Relaxed structures: Mg2Au

One point defect at a time was put into Mg2Au: Au-on-Mg antisite (site 1 of 2); Au-on-Mg antisite (site 2 of 2); Mg-on-Au antisite. The perfect cell has 24 atoms. Its lattice was held, and the atoms relaxed.

Mg2Au (Pnma), relaxed in r2SCAN:
{"group": "Pnma", "cell": {"a": 6.011, "b": 4.47, "c": 8.441}, "sites": [["Au", "4c", 0.2248, 0.25, 0.8841], ["Mg", "4c", 0.0394, 0.25, 0.203], ["Mg", "4c", 0.1751, 0.25, 0.5614]]}

Mg2Au (Pnma), relaxed in PBEsol:
{"group": "Pnma", "cell": {"a": 5.976, "b": 4.453, "c": 8.457}, "sites": [["Au", "4c", 0.2228, 0.25, 0.8814], ["Mg", "4c", 0.0431, 0.25, 0.2021], ["Mg", "4c", 0.1754, 0.25, 0.5596]]}

A neutral Au-on-Mg antisite (site 1 of 2) in Mg2Au (Pnma), 24-atom cell, relaxed in r2SCAN:
24
Lattice="-6.0113 4.4704 0 6.0113 4.4704 0 0 -4.4704 -8.4407" pbc="T T T"
Mg 4.059 1.118 -7.963
Mg -1.896 1.118 -7.931
Au -4.608 1.118 -7.531
Au 1.331 1.118 -7.442
Mg -0.201 -1.175 -6.658
Mg -0.201 3.411 -6.658
Mg 2.79 -0.972 -5.985
Mg 2.79 3.207 -5.985
Au -1.815 1.118 -5.287
Au 4.536 1.118 -5.129
Mg 0.887 1.118 -4.754
Mg -4.693 1.118 -4.742
Mg -1.258 -0.98 -3.619
Mg -1.258 3.215 -3.619
Au 1.56 3.278 -3.302
Au -4.452 3.428 -3.302
Mg 3.216 1.118 -2.54
Au -2.809 1.118 -2.303
Mg 0.286 5.588 -1.854
Mg 0.195 1.118 -1.712
Au 4.772 3.291 -0.892
Au -1.239 3.415 -0.892
Mg -4.003 3.303 -0.595
Mg 2.008 3.402 -0.595

A neutral Au-on-Mg antisite (site 1 of 2) in Mg2Au (Pnma), 24-atom cell, relaxed in PBEsol:
24
Lattice="-5.976 4.453 0 5.976 4.453 0 0 -4.453 -8.4569" pbc="T T T"
Mg -1.876 1.113 -7.955
Mg 4.031 1.113 -7.989
Au -4.59 1.113 -7.525
Au 1.306 1.113 -7.447
Mg -0.22 -1.166 -6.679
Mg -0.22 3.392 -6.679
Mg 2.756 -0.978 -5.993
Mg 2.756 3.204 -5.993
Au -1.807 1.113 -5.304
Au 4.486 1.113 -5.16
Mg 0.901 1.113 -4.751
Mg -4.681 1.113 -4.74
Mg -1.246 -0.978 -3.639
Mg -1.246 3.204 -3.639
Au 1.57 3.276 -3.287
Au -4.406 3.404 -3.287
Mg 3.219 1.113 -2.54
Au -2.774 1.113 -2.318
Mg 0.308 5.566 -1.841
Mg 0.204 1.113 -1.721
Au 4.749 3.284 -0.917
Au -1.227 3.395 -0.917
Mg -3.984 3.294 -0.581
Mg 1.992 3.385 -0.581

A neutral Au-on-Mg antisite (site 2 of 2) in Mg2Au (Pnma), 24-atom cell, relaxed in r2SCAN:
24
Lattice="-6.0113 4.4704 0 6.0113 4.4704 0 0 -4.4704 -8.4407" pbc="T T T"
Au -2.178 1.118 -7.999
Mg 4.33 1.118 -7.888
Au -4.986 1.118 -7.382
Au 1.712 1.118 -7.422
Mg -0.289 -0.763 -6.9
Mg -0.289 2.999 -6.9
Mg -3.291 3.175 -5.955
Mg 2.72 3.531 -5.955
Au 4.104 1.118 -5.156
Au -1.569 1.118 -5.142
Mg 1.198 1.118 -4.741
Mg 0.823 5.588 -4.657
Mg -1.055 -1.134 -3.764
Mg -1.055 3.369 -3.764
Au -4.35 3.337 -3.209
Au 1.661 3.368 -3.209
Mg -2.779 1.118 -2.497
Mg -2.706 5.588 -2.401
Mg 0.251 1.118 -1.835
Mg 0.248 5.588 -1.395
Au -1.306 3.286 -1.086
Au 4.705 3.42 -1.086
Mg 2.052 3.254 -0.473
Mg -3.959 3.451 -0.473

A neutral Au-on-Mg antisite (site 2 of 2) in Mg2Au (Pnma), 24-atom cell, relaxed in PBEsol:
24
Lattice="-5.976 4.453 0 5.976 4.453 0 0 -4.453 -8.4569" pbc="T T T"
Au -2.164 1.113 -8.026
Mg 4.308 1.113 -7.923
Au -4.95 1.113 -7.383
Au 1.704 1.113 -7.408
Mg -0.304 -0.763 -6.923
Mg -0.304 2.989 -6.923
Mg -3.292 3.165 -5.96
Mg 2.684 3.515 -5.96
Au -1.579 1.113 -5.18
Au 4.07 1.113 -5.19
Mg 1.178 1.113 -4.734
Mg 0.82 5.566 -4.652
Mg -1.058 -1.128 -3.785
Mg -1.058 3.354 -3.785
Au -4.32 3.326 -3.194
Au 1.656 3.354 -3.194
Mg -2.744 1.113 -2.511
Mg -2.675 5.566 -2.412
Mg 0.269 1.113 -1.827
Mg 0.266 5.566 -1.386
Au -1.287 3.281 -1.102
Au 4.689 3.399 -1.102
Mg 2.046 3.242 -0.461
Mg -3.93 3.437 -0.461

A neutral Mg-on-Au antisite in Mg2Au (Pnma), 24-atom cell, relaxed in r2SCAN:
24
Lattice="-6.0113 4.4704 0 6.0113 4.4704 0 0 -4.4704 -8.4407" pbc="T T T"
Mg -1.725 1.118 -8.134
Mg 3.816 1.118 -7.949
Au 1.082 1.118 -7.364
Au -4.254 1.118 -7.284
Mg -0.257 -1.342 -6.836
Mg -0.257 3.577 -6.836
Mg 2.635 -0.88 -5.921
Mg 2.635 3.115 -5.921
Mg -1.951 1.118 -5.343
Au 4.435 1.118 -5.27
Mg 1.067 5.588 -4.697
Mg 0.901 1.118 -4.599
Mg -0.99 -1.182 -3.696
Mg -0.99 3.417 -3.696
Au -4.275 3.335 -3.221
Au 1.736 3.371 -3.221
Mg 3.252 1.118 -2.557
Mg -2.696 1.118 -2.431
Mg 0.317 5.588 -1.768
Mg 0.283 1.118 -1.523
Au -1.346 3.292 -1.026
Au 4.666 3.414 -1.026
Mg 1.969 3.349 -0.485
Mg -4.042 3.357 -0.485

A neutral Mg-on-Au antisite in Mg2Au (Pnma), 24-atom cell, relaxed in PBEsol:
24
Lattice="-5.976 4.453 0 5.976 4.453 0 0 -4.453 -8.4569" pbc="T T T"
Mg -1.719 1.113 -8.17
Mg 3.779 1.113 -7.98
Au 1.052 1.113 -7.354
Au -4.231 1.113 -7.273
Mg -0.273 -1.351 -6.869
Mg -0.273 3.578 -6.869
Mg 2.595 -0.881 -5.916
Mg 2.595 3.107 -5.916
Mg -1.916 1.113 -5.385
Au 4.393 1.113 -5.299
Mg 1.058 5.566 -4.689
Mg 0.905 1.113 -4.581
Mg -0.987 -1.177 -3.726
Mg -0.987 3.404 -3.726
Au -4.248 3.322 -3.195
Au 1.728 3.358 -3.195
Mg 3.255 1.113 -2.571
Mg -2.656 1.113 -2.456
Mg 0.336 5.566 -1.76
Mg 0.306 1.113 -1.51
Au -1.329 3.281 -1.057
Au 4.647 3.399 -1.057
Mg -4.016 3.342 -0.466
Mg 1.96 3.337 -0.466
